Computed properties of ZnCd2Hg4STe6 (Cm)

ZnCd2Hg4STe6 was modelled from Cd3Hg4STe6 (Cm; itself made from HgTe by substitution) by replacing 33.3% of the Cd by Zn in an ordered pattern.

VASP relaxed the cell in HSE06, with PBE PAW potentials (S, Zn, Cd, Te_GW, Hg), a 450 eV cutoff, Gaussian smearing of 0.02 eV, 25% exact exchange screened at 0.2 1/Å, and energies, forces and stresses corrected to twice the k-points along each axis by r2SCAN's change. A copy was also relaxed with r2SCAN (VASP).

Computing times, on virtual CPUs of a shared Intel Xeon server
Method | k-points | One run
HSE06 (VASP) | 3×3×1 | 5.9 min on 8 CPUs
r2SCAN (VASP) | 6×6×2 | 5.9 min on 16 CPUs
HSEsol (VASP) | 3×3×1 | 2.7 min on 16 CPUs
One run is the wall time to compute the 14-atom cell from scratch, at fixed geometry with those k-points, plus any analysis of its bands, orbitals and charges, which differs between methods. Semilocal runs correct the energies, forces and stresses of HSE06 (VASP) for a coarse k-mesh, and a single run's time leaves them out.

Spin-orbit coupling is left out of the properties listed below, though the crystal holds Hg and Te. The formation energy's elemental references include the S8 molecule. The HSE06 k-mesh is coarse, which can put its gap about 0.1 eV off.

data_ZnCd2Hg4STe6
_symmetry_space_group_name_H-M 'Cm'
_symmetry_Int_Tables_number 8
_cell_length_a 15.047
_cell_length_b 4.533
_cell_length_c 13.576
_cell_angle_alpha 90
_cell_angle_beta 95.7
_cell_angle_gamma 90
loop_
_atom_site_label
_atom_site_fract_x
_atom_site_fract_y
_atom_site_fract_z
S1 0.6087 0 0.6773
Zn1 0 0 0.9982
Cd1 0.2865 0 0.1339
Cd2 0.1383 0 0.5889
Te1 0.0355 0 0.4003
Te2 0.4684 0 0.0964
Te3 0.8978 0 0.8267
Te4 0.3198 0 0.5462
Te5 0.7502 0 0.2466
Te6 0.1694 0 0.9561
Hg1 0.4442 0 0.7179
Hg2 0.8526 0 0.4317
Hg3 0.7099 0 0.8444
Hg4 0.5686 0 0.2854

At 0 K, the machine-learned potential PET-MAD-S 1.6 finds no imaginary vibration in a supercell of 56 atoms.

Property | Method and value
Band gap (eV) | HSE06 gives 0.61, r2SCAN gives 0.17
Formation energy (eV/atom) | HSE06 gives −0.406, r2SCAN gives −0.353
Volume per atom (Å³) | HSE06 gives 32.91, r2SCAN gives 32.87

In HSE06 the valence edge is mainly Te p; the conduction edge is mainly Te s and Hg s.